Relaxed structures: Al2O3

In Al2O3, one Al atom in 16 was replaced by P, Sb or Te. All runs used one cell of 40 atoms, in which the atoms and the lattice relaxed.

Al2O3 (Pbcn), relaxed in HSE12s:
{"group": "Pbcn", "cell": {"a": 6.966, "b": 4.763, "c": 4.903}, "sites": [["Al", "8d", 0.1092, 0.2479, 0.0313], ["O", "4c", 0, 0.0497, 0.75], ["O", "8d", 0.1541, 0.3929, 0.3981]]}

P substituting for Al in Al2O3 (Pbcn), 1 in 16, relaxed in HSE06:
40
Lattice="-0.0405 4.7585 4.9734 -0.0489 -4.8244 5.0376 7.0374 0.0061 -0.0635" pbc="T T T"
O 6.744 -0.381 1.361
O 2.375 -0.516 1.93
Al 6.342 1.186 2.245
Al 4.314 -1.184 2.321
O 1.033 1.899 2.361
Al 0.704 -1.218 2.627
Al 2.674 1.196 2.597
O 5.905 -1.983 3.044
O 4.565 0.519 2.969
O 3.49 -2.15 3.698
O 3.448 2.61 3.687
O 6.992 0.125 3.768
O 1.089 -2.052 4.443
O 2.387 0.472 4.475
O 1.024 2.993 4.604
Al 4.245 1.171 4.745
Al 4.288 -3.565 4.81
Al 6.182 -1.243 4.84
Al 6.19 3.557 4.846
P 1.004 -3.667 4.93
Al 2.766 -1.22 5.142
Al 0.731 1.167 5.126
Al 2.722 3.541 5.129
O 5.904 1.82 5.442
O 4.465 4.278 5.387
O 4.539 -0.537 5.478
O 5.81 -2.88 5.567
O 3.368 -2.699 6.191
O 3.515 2.141 6.171
O -0.056 -0.32 6.304
O 2.396 -0.557 6.93
O 1.047 1.827 6.944
Al 6.188 1.147 7.229
Al 4.217 -1.275 7.347
Al 2.762 1.182 7.501
Al 0.72 -1.223 7.719
O 4.567 0.468 7.946
O 5.866 -1.861 8.068
O 0.014 0.32 8.767
O 2.384 0.473 9.234

P substituting for Al in Al2O3 (Pbcn), 1 in 16, relaxed in PBEsol:
40
Lattice="-0.0373 4.7846 4.9932 -0.0439 -4.8402 5.0475 7.053 0.0048 -0.0578" pbc="T T T"
O 6.772 -0.374 1.365
O 2.385 -0.515 1.934
Al 4.329 -1.189 2.325
Al 6.347 1.193 2.271
O 1.039 1.907 2.355
Al 0.716 -1.22 2.637
Al 2.688 1.203 2.611
O 4.58 0.525 2.98
O 5.923 -1.985 3.057
O 3.496 -2.158 3.707
O 3.461 2.625 3.701
O 7.008 0.138 3.781
O 1.086 -2.036 4.461
O 2.399 0.48 4.485
O 1.028 3.005 4.616
Al 4.302 -3.58 4.819
Al 4.262 1.181 4.768
Al 6.208 -1.244 4.856
Al 6.207 3.583 4.862
P 0.981 -3.68 4.982
Al 0.74 1.178 5.144
Al 2.728 3.566 5.143
Al 2.767 -1.224 5.155
O 4.485 4.298 5.414
O 4.556 -0.539 5.498
O 5.923 1.836 5.466
O 5.845 -2.898 5.581
O 3.388 -2.706 6.208
O 3.523 2.156 6.193
O -0.048 -0.309 6.32
O 2.407 -0.554 6.95
O 1.05 1.841 6.974
Al 6.207 1.159 7.261
Al 4.237 -1.271 7.364
Al 2.764 1.194 7.534
Al 0.736 -1.219 7.74
O 4.582 0.479 7.974
O 5.889 -1.867 8.087
O 0.004 0.315 8.8
O 2.399 0.476 9.273

P substituting for Al in Al2O3 (Pbcn), 1 in 16, relaxed in r2SCAN:
40
Lattice="-0.0403 4.7678 4.9835 -0.0494 -4.8325 5.0466 7.0504 0.0066 -0.0637" pbc="T T T"
O 6.761 -0.38 1.363
O 2.38 -0.515 1.934
Al 4.319 -1.186 2.327
Al 6.353 1.188 2.251
O 1.036 1.903 2.363
Al 0.707 -1.218 2.633
Al 2.68 1.2 2.603
O 5.915 -1.984 3.049
O 4.574 0.519 2.975
O 3.494 -2.154 3.705
O 3.455 2.616 3.694
O 7.004 0.131 3.774
O 1.09 -2.045 4.451
O 2.391 0.474 4.483
O 1.026 2.996 4.613
Al 4.294 -3.573 4.821
Al 6.195 -1.244 4.849
Al 4.253 1.174 4.756
P 1.001 -3.672 4.942
Al 6.203 3.564 4.856
Al 0.733 1.169 5.137
Al 2.727 3.548 5.137
Al 2.77 -1.221 5.152
O 4.476 4.286 5.399
O 4.547 -0.538 5.487
O 5.915 1.826 5.454
O 5.82 -2.885 5.576
O 3.375 -2.704 6.203
O 3.519 2.145 6.183
O -0.057 -0.32 6.315
O 2.4 -0.557 6.943
O 1.049 1.832 6.96
Al 6.199 1.151 7.245
Al 4.225 -1.275 7.361
Al 2.766 1.185 7.516
Al 0.721 -1.225 7.73
O 4.576 0.47 7.96
O 5.877 -1.865 8.081
O 0.011 0.318 8.781
O 2.393 0.471 9.252

P substituting for Al in Al2O3 (Pbcn), 1 in 16, relaxed in r2SCAN+D3(BJ):
40
Lattice="-0.0394 4.7556 4.9696 -0.0477 -4.8166 5.0292 7.0274 0.006 -0.0619" pbc="T T T"
O 6.738 -0.38 1.361
O 2.373 -0.514 1.928
Al 6.33 1.185 2.249
Al 4.308 -1.182 2.316
O 1.034 1.898 2.356
Al 0.708 -1.213 2.626
Al 2.674 1.196 2.597
O 5.897 -1.978 3.042
O 4.561 0.52 2.966
O 3.483 -2.146 3.692
O 3.445 2.611 3.683
O 6.981 0.133 3.764
O 1.086 -2.035 4.44
O 2.384 0.474 4.467
O 1.024 2.989 4.599
Al 4.242 1.173 4.742
Al 4.282 -3.561 4.802
Al 6.178 -1.239 4.834
Al 6.183 3.558 4.84
P 0.996 -3.661 4.933
Al 2.759 -1.217 5.136
Al 0.731 1.168 5.122
Al 2.719 3.541 5.122
O 5.897 1.823 5.439
O 4.463 4.275 5.385
O 4.535 -0.535 5.472
O 5.806 -2.877 5.559
O 3.366 -2.696 6.183
O 3.509 2.14 6.164
O -0.054 -0.316 6.295
O 2.392 -0.553 6.92
O 1.046 1.828 6.942
Al 6.181 1.15 7.223
Al 4.214 -1.27 7.334
Al 2.758 1.184 7.495
Al 0.722 -1.218 7.707
O 4.563 0.471 7.937
O 5.859 -1.858 8.055
O 0.008 0.318 8.758
O 2.387 0.471 9.225

P substituting for Al in Al2O3 (Pbcn), 1 in 16, relaxed in HSE12s:
40
Lattice="-0.041 4.731 4.9464 -0.0496 -4.7978 5.0116 6.9996 0.0063 -0.0644" pbc="T T T"
O 6.703 -0.382 1.355
O 2.362 -0.515 1.921
Al 6.309 1.179 2.23
Al 4.291 -1.177 2.308
O 1.026 1.889 2.355
Al 0.699 -1.211 2.614
Al 2.659 1.189 2.583
O 5.872 -1.973 3.027
O 4.54 0.515 2.953
O 3.471 -2.138 3.678
O 6.954 0.122 3.748
O 3.428 2.595 3.666
O 1.085 -2.048 4.418
O 2.373 0.468 4.452
O 1.017 2.978 4.58
Al 4.221 1.164 4.718
Al 4.264 -3.545 4.784
Al 6.147 -1.236 4.813
Al 6.155 3.536 4.819
P 1.003 -3.646 4.897
Al 2.751 -1.213 5.115
Al 0.725 1.16 5.098
Al 2.707 3.52 5.102
O 4.513 -0.534 5.449
O 5.872 1.809 5.412
O 4.439 4.254 5.357
O 5.775 -2.862 5.537
O 3.497 2.128 6.137
O 3.347 -2.685 6.158
O -0.057 -0.32 6.271
O 2.382 -0.555 6.893
O 1.041 1.816 6.906
Al 6.154 1.139 7.189
Al 4.192 -1.269 7.307
Al 2.748 1.175 7.459
Al 0.714 -1.216 7.679
O 4.542 0.464 7.903
O 5.832 -1.85 8.026
O 0.015 0.322 8.721
O 2.369 0.472 9.181

Sb substituting for Al in Al2O3 (Pbcn), 1 in 16, relaxed in HSE06:
40
Lattice="-0.0635 4.8665 5.0376 -0.0393 -4.843 5.0146 7.0737 -0.0176 -0.0731" pbc="T T T"
O 6.866 -0.319 1.33
O 2.392 -0.495 1.932
Al 4.303 -1.224 2.309
Al 6.24 1.212 2.381
O 1.026 1.965 2.369
Al 0.736 -1.214 2.654
Al 2.73 1.228 2.663
O 5.955 -1.956 2.999
O 4.552 0.507 2.975
O 5.889 2.936 3.003
O 3.5 -2.195 3.689
O 3.493 2.645 3.705
O 6.944 0.269 3.776
O 1.074 -1.693 4.43
O 2.41 0.563 4.481
O 1.025 3.026 4.665
Al 4.282 -3.639 4.775
Al 6.237 -1.166 4.802
Al 4.254 1.222 4.815
Al 6.205 3.612 4.853
Al 2.763 -1.172 5.098
Al 2.769 3.596 5.113
Sb 0.927 -3.671 5.213
Al 0.724 1.225 5.183
O 5.894 -2.903 5.501
O 4.557 -0.524 5.455
O 5.906 1.901 5.5
O 4.546 4.323 5.487
O 3.409 -2.705 6.179
O 7.005 -0.249 6.231
O 3.474 2.212 6.214
O 2.402 -0.529 6.901
O 1.019 1.89 7.07
Al 4.22 -1.215 7.327
Al 6.222 1.204 7.287
Al 2.765 1.202 7.565
Al 0.693 -1.152 7.721
O 4.601 0.538 7.893
O 6.929 0.174 8.695
O 2.604 0.363 9.222

Sb substituting for Al in Al2O3 (Pbcn), 1 in 16, relaxed in PBEsol:
40
Lattice="-0.0607 4.8892 5.0527 -0.0371 -4.8616 5.0258 7.1013 -0.0171 -0.0695" pbc="T T T"
O 6.89 -0.322 1.336
O 2.398 -0.494 1.928
Al 4.331 -1.23 2.314
Al 6.259 1.22 2.38
O 1.032 1.968 2.369
Al 0.741 -1.214 2.663
Al 2.745 1.232 2.674
O 5.982 -1.964 3.017
O 4.568 0.51 2.985
O 5.916 2.95 3.016
O 3.511 -2.201 3.696
O 3.51 2.659 3.715
O 6.971 0.272 3.783
O 1.079 -1.688 4.448
O 2.424 0.569 4.492
O 1.032 3.039 4.671
Al 4.308 -3.652 4.785
Al 6.265 -1.174 4.822
Al 4.283 1.23 4.83
Al 6.231 3.635 4.865
Al 2.773 -1.174 5.112
Al 2.778 3.61 5.131
Sb 0.953 -3.686 5.235
Al 0.729 1.231 5.194
O 5.907 -2.91 5.533
O 4.577 -0.525 5.477
O 5.937 1.913 5.521
O 4.565 4.342 5.508
O 3.413 -2.718 6.19
O 3.493 2.223 6.231
O 7.037 -0.245 6.25
O 2.414 -0.528 6.922
O 1.027 1.903 7.091
Al 4.246 -1.213 7.348
Al 6.253 1.212 7.316
Al 2.771 1.214 7.586
Al 0.707 -1.154 7.742
O 4.619 0.548 7.923
O 6.954 0.172 8.721
O 2.618 0.367 9.25

Sb substituting for Al in Al2O3 (Pbcn), 1 in 16, relaxed in r2SCAN:
40
Lattice="-0.0628 4.8767 5.0472 -0.0382 -4.8509 5.022 7.0886 -0.0179 -0.0718" pbc="T T T"
O 6.883 -0.321 1.333
O 2.398 -0.496 1.937
Al 4.311 -1.226 2.314
Al 6.253 1.214 2.385
O 1.031 1.969 2.37
Al 0.739 -1.215 2.658
Al 2.738 1.231 2.669
O 5.968 -1.958 3.005
O 4.562 0.508 2.981
O 5.902 2.94 3.008
O 3.507 -2.198 3.696
O 3.501 2.652 3.712
O 6.958 0.274 3.783
O 1.077 -1.687 4.438
O 2.416 0.565 4.489
O 1.029 3.029 4.673
Al 4.292 -3.646 4.785
Al 6.251 -1.166 4.811
Al 4.264 1.226 4.825
Al 6.22 3.62 4.863
Al 2.77 -1.173 5.107
Al 2.775 3.602 5.122
Sb 0.933 -3.674 5.218
Al 0.725 1.228 5.191
O 5.902 -2.905 5.513
O 4.567 -0.524 5.465
O 5.919 1.907 5.512
O 4.557 4.331 5.499
O 3.418 -2.71 6.191
O 7.02 -0.249 6.242
O 3.481 2.215 6.225
O 2.407 -0.528 6.914
O 1.023 1.895 7.086
Al 4.232 -1.216 7.34
Al 6.237 1.208 7.303
Al 2.771 1.205 7.58
Al 0.695 -1.154 7.73
O 4.612 0.54 7.907
O 6.943 0.172 8.709
O 2.613 0.364 9.24

Sb substituting for Al in Al2O3 (Pbcn), 1 in 16, relaxed in r2SCAN+D3(BJ):
40
Lattice="-0.0626 4.8611 5.0304 -0.0382 -4.8376 5.0073 7.0677 -0.0177 -0.0717" pbc="T T T"
O 6.86 -0.321 1.328
O 2.391 -0.496 1.929
Al 4.3 -1.223 2.305
Al 6.234 1.211 2.374
O 1.028 1.962 2.365
Al 0.736 -1.21 2.651
Al 2.729 1.226 2.66
O 5.95 -1.954 2.998
O 4.549 0.506 2.972
O 5.885 2.933 3
O 3.495 -2.192 3.684
O 3.49 2.644 3.7
O 6.938 0.271 3.769
O 1.073 -1.684 4.426
O 2.408 0.562 4.474
O 1.026 3.021 4.657
Al 4.282 -3.636 4.767
Al 6.233 -1.165 4.797
Al 4.253 1.221 4.808
Al 6.2 3.609 4.845
Al 2.761 -1.171 5.092
Al 2.765 3.591 5.107
Sb 0.934 -3.665 5.205
Al 0.724 1.223 5.176
O 4.554 -0.524 5.449
O 5.885 -2.898 5.499
O 5.902 1.9 5.495
O 4.543 4.318 5.481
O 3.408 -2.705 6.171
O 6.999 -0.25 6.223
O 3.472 2.206 6.205
O 2.399 -0.528 6.891
O 1.02 1.889 7.062
Al 4.221 -1.214 7.316
Al 6.219 1.203 7.279
Al 2.761 1.201 7.555
Al 0.697 -1.151 7.71
O 4.598 0.537 7.884
O 6.922 0.174 8.683
O 2.603 0.359 9.207

Sb substituting for Al in Al2O3 (Pbcn), 1 in 16, relaxed in HSE12s:
40
Lattice="-0.0646 4.8371 5.0106 -0.0399 -4.8175 4.9913 7.0329 -0.0178 -0.0744" pbc="T T T"
O 6.825 -0.317 1.323
O 2.38 -0.495 1.925
Al 4.275 -1.218 2.297
Al 6.206 1.204 2.372
O 1.018 1.955 2.364
Al 0.73 -1.208 2.64
Al 2.713 1.22 2.648
O 5.919 -1.946 2.981
O 4.526 0.503 2.96
O 5.853 2.92 2.987
O 3.48 -2.185 3.671
O 3.47 2.628 3.685
O 6.903 0.265 3.758
O 1.065 -1.69 4.406
O 2.395 0.557 4.459
O 1.016 3.01 4.644
Al 4.255 -3.621 4.75
Al 6.2 -1.159 4.775
Al 4.225 1.212 4.788
Al 6.166 3.588 4.827
Al 2.747 -1.168 5.072
Al 2.752 3.575 5.085
Sb 0.915 -3.651 5.185
Al 0.719 1.218 5.158
O 4.53 -0.524 5.426
O 5.866 -2.89 5.469
O 5.87 1.887 5.47
O 4.518 4.297 5.456
O 3.394 -2.692 6.151
O 6.962 -0.252 6.2
O 3.453 2.196 6.181
O 2.386 -0.529 6.863
O 1.012 1.876 7.032
Al 6.184 1.195 7.245
Al 4.193 -1.212 7.289
Al 2.75 1.191 7.525
Al 0.687 -1.147 7.684
O 4.575 0.53 7.85
O 6.89 0.176 8.652
O 2.587 0.355 9.169

Te substituting for Al in Al2O3 (Pbcn), 1 in 16, spin-polarized, relaxed in HSE06:
40
Lattice="-0.0581 4.8993 5.0219 -0.0558 -4.8751 4.9985 7.0724 -0.0015 -0.0808" pbc="T T T"
O 6.846 -0.311 1.31
O 2.417 -0.531 1.97
Al 4.288 -1.218 2.313
Al 6.214 1.246 2.345
O 1.021 1.961 2.284
Al 2.733 1.238 2.649
Al 0.748 -1.212 2.661
O 5.965 -1.948 2.999
O 4.539 0.531 2.955
O 5.889 2.968 2.993
O 3.508 -2.213 3.677
O 3.493 2.689 3.674
O 6.91 0.33 3.751
O 1.105 -1.558 4.421
O 2.429 0.612 4.467
O 1.034 3.013 4.625
Al 4.27 -3.634 4.764
Al 6.27 -1.175 4.789
Al 4.256 1.233 4.794
Al 6.181 3.619 4.827
Al 2.753 -1.157 5.069
Al 2.767 3.615 5.098
Te 0.945 -3.796 5.162
Al 0.723 1.224 5.158
O 4.551 -0.522 5.44
O 5.821 -2.903 5.526
O 5.899 1.928 5.493
O 4.527 4.365 5.455
O 3.331 -2.735 6.131
O 6.99 -0.223 6.226
O 3.482 2.237 6.187
O 2.402 -0.516 6.879
O 1.014 1.905 7.057
Al 4.213 -1.196 7.294
Al 6.229 1.237 7.274
Al 2.76 1.236 7.521
Al 0.691 -1.194 7.676
O 4.603 0.556 7.886
O 6.932 0.127 8.684
O 2.561 0.398 9.171

Te substituting for Al in Al2O3 (Pbcn), 1 in 16, spin-polarized, relaxed in PBEsol:
40
Lattice="-0.0572 4.9185 5.0402 -0.0585 -4.8877 5.0103 7.1069 0.001 -0.0819" pbc="T T T"
O 6.88 -0.305 1.309
O 2.429 -0.534 1.971
Al 4.318 -1.222 2.313
O 1.019 1.968 2.287
Al 6.232 1.254 2.351
Al 0.753 -1.211 2.672
Al 2.746 1.241 2.653
O 5.998 -1.95 3.008
O 4.562 0.535 2.966
O 5.913 2.979 3.006
O 3.528 -2.213 3.685
O 3.506 2.701 3.685
O 6.955 0.322 3.754
O 1.115 -1.575 4.447
O 2.441 0.614 4.476
O 1.039 3.024 4.633
Al 4.287 -3.647 4.769
Al 6.291 -1.179 4.808
Al 4.282 1.248 4.809
Al 6.215 3.642 4.834
Al 2.773 -1.158 5.083
Al 2.771 3.639 5.117
Te 0.945 -3.78 5.196
Al 0.73 1.228 5.175
O 4.574 -0.517 5.46
O 5.934 1.939 5.509
O 4.55 4.382 5.479
O 5.825 -2.899 5.557
O 3.337 -2.74 6.144
O 7.027 -0.218 6.239
O 3.5 2.25 6.204
O 2.413 -0.513 6.896
O 1.019 1.918 7.076
Al 4.237 -1.192 7.318
Al 6.262 1.245 7.302
Al 2.767 1.249 7.542
Al 0.708 -1.183 7.701
O 4.624 0.569 7.911
O 6.958 0.127 8.7
O 2.579 0.406 9.19

Te substituting for Al in Al2O3 (Pbcn), 1 in 16, spin-polarized, relaxed in r2SCAN:
40
Lattice="-0.059 4.9125 5.035 -0.058 -4.8784 5.0018 7.0939 -0.0007 -0.0828" pbc="T T T"
O 6.87 -0.311 1.307
O 2.424 -0.529 1.973
Al 4.299 -1.218 2.314
Al 6.225 1.252 2.349
O 1.024 1.97 2.285
Al 0.752 -1.213 2.666
Al 2.743 1.242 2.652
O 5.985 -1.947 3.001
O 4.553 0.533 2.959
O 5.903 2.974 2.997
O 3.519 -2.21 3.681
O 3.503 2.698 3.681
O 6.934 0.335 3.753
O 1.111 -1.555 4.436
O 2.436 0.616 4.472
O 1.04 3.018 4.633
Al 4.276 -3.637 4.769
Al 6.286 -1.172 4.796
Al 4.266 1.242 4.805
Al 6.2 3.631 4.832
Al 2.763 -1.154 5.076
Al 2.774 3.628 5.106
Te 0.94 -3.788 5.172
Al 0.725 1.23 5.167
O 4.565 -0.517 5.45
O 5.822 -2.897 5.539
O 5.915 1.939 5.503
O 4.541 4.377 5.469
O 3.339 -2.733 6.139
O 7.011 -0.217 6.229
O 3.488 2.247 6.198
O 2.408 -0.509 6.887
O 1.017 1.916 7.074
Al 4.225 -1.188 7.305
Al 6.247 1.246 7.288
Al 2.766 1.245 7.534
Al 0.694 -1.185 7.682
O 4.616 0.567 7.895
O 6.947 0.127 8.689
O 2.574 0.406 9.181

Te substituting for Al in Al2O3 (Pbcn), 1 in 16, spin-polarized, relaxed in r2SCAN+D3(BJ):
40
Lattice="-0.0562 4.8979 5.0175 -0.0567 -4.8711 4.9915 7.0674 0.0005 -0.0801" pbc="T T T"
O 6.838 -0.317 1.313
O 2.414 -0.529 1.964
Al 4.287 -1.216 2.309
Al 6.21 1.245 2.34
O 1.022 1.963 2.28
Al 2.732 1.238 2.644
Al 0.749 -1.209 2.66
O 5.96 -1.947 3.001
O 4.538 0.531 2.952
O 5.883 2.965 2.988
O 3.503 -2.209 3.673
O 6.908 0.334 3.747
O 3.491 2.691 3.671
O 1.106 -1.545 4.426
O 2.429 0.614 4.461
O 1.035 3.011 4.62
Al 4.267 -3.634 4.754
Al 6.264 -1.168 4.786
Al 4.255 1.237 4.788
Al 6.181 3.621 4.823
Te 0.942 -3.777 5.146
Al 2.755 -1.153 5.064
Al 2.763 3.616 5.095
Al 0.725 1.224 5.155
O 4.551 -0.52 5.435
O 5.816 -2.899 5.521
O 5.896 1.931 5.49
O 4.526 4.365 5.451
O 3.334 -2.732 6.124
O 6.985 -0.219 6.219
O 3.48 2.237 6.18
O 2.4 -0.513 6.87
O 1.017 1.907 7.053
Al 4.212 -1.194 7.287
Al 6.225 1.239 7.269
Al 2.758 1.238 7.513
Al 0.692 -1.19 7.666
O 4.598 0.56 7.877
O 6.917 0.124 8.671
O 2.563 0.395 9.158

Te substituting for Al in Al2O3 (Pbcn), 1 in 16, spin-polarized, relaxed in HSE12s:
40
Lattice="-0.0578 4.8748 4.9945 -0.0545 -4.8561 4.9765 7.0244 -0.0022 -0.0798" pbc="T T T"
O 6.793 -0.32 1.313
O 2.4 -0.527 1.955
Al 4.26 -1.213 2.304
Al 6.181 1.236 2.332
O 1.017 1.951 2.277
Al 0.742 -1.209 2.649
Al 2.715 1.232 2.635
O 4.508 0.526 2.939
O 5.92 -1.944 2.989
O 5.851 2.954 2.974
O 3.479 -2.208 3.66
O 6.857 0.333 3.74
O 3.471 2.674 3.653
O 1.091 -1.536 4.402
O 2.414 0.61 4.446
O 1.026 3.001 4.606
Al 4.248 -3.621 4.74
Al 6.234 -1.168 4.767
Al 4.228 1.222 4.767
Al 6.14 3.599 4.809
Al 2.731 -1.153 5.043
Te 0.947 -3.787 5.122
Al 0.717 1.219 5.134
Al 2.753 3.591 5.072
O 4.521 -0.527 5.412
O 4.495 4.343 5.422
O 5.802 -2.901 5.491
O 5.857 1.917 5.468
O 3.313 -2.729 6.1
O 6.939 -0.222 6.203
O 3.46 2.223 6.155
O 2.386 -0.519 6.845
O 1.009 1.892 7.024
Al 6.184 1.228 7.236
Al 4.184 -1.197 7.257
Al 2.745 1.224 7.482
Al 0.68 -1.196 7.638
O 4.57 0.548 7.847
O 6.881 0.127 8.649
O 2.54 0.385 9.126
